MoSeO4 (Cmmm)

MoSeO4 was built from SnTeO4 (Cmmm; itself made from SnO2 by substitution) by replacing Sn by Mo, then replacing Te by Se.

Method
We optimised the atoms and lattice with plane-wave PBEsol in VASP, keeping the symmetry. For comparison we relaxed it with the machine-learned potential PET-OMat-S.

Computing times, on virtual CPUs of a shared server
Method | k-points | One run
PBEsol (VASP) | 8×8×11 | 3.5 min on 1 CPU
PET-OMat-S | n/a | under 1 s on 1 CPU
One run is the wall time to compute the 6-atom cell from scratch, at fixed geometry with those k-points, plus any analysis of its bands, orbitals and charges, which differs between methods.

A machine-learned potential finds that this structure, once disturbed, distorts and gains at least 112 meV per atom. The density of states is a broadened average over interpolated bands, and can be 20% or more from the value at the Fermi level itself. PBEsol often misses the gap of magnetic compounds like this one. Bulk MoSeO4 was computed with parallel spins. At its relaxed geometry under PBEsol, the lower of two antiparallel starts ends about 40 meV per magnetic atom lower, so the moment, gap and stability given are not the ground state's.

Structure
{"space_group": "Cmmm (No. 65)", "abc_angstrom": [6.507, 6.548, 3.228], "angles": [90, 90, 90], "sites": [["O", "4h", 0.2033, 0, 0.5], ["O", "4i", 0, 0.3107, 0], ["Mo", "2c", 0, 0.5, 0.5], ["Se", "2a", 0, 0, 0]]}

Properties
Property | Method and value
Formation energy (eV/atom) | PBEsol gives −1.164
Spin moment per atom (μB) | PBEsol gives 0.19
Volume per atom (Å³) | PBEsol gives 11.46, PET-OMat-S gives 11.98
Bulk modulus (GPa) | PET-OMat-S gives 176
Density of states at E_F (states/eV per atom) | PBEsol gives 0.48

It has no band gap in PBEsol, and the states at the Fermi level are mainly Mo d.

Stability
At 0 K, PET-OMat-S finds it unstable, with imaginary vibration at the zone centre (down to 228i cm⁻¹).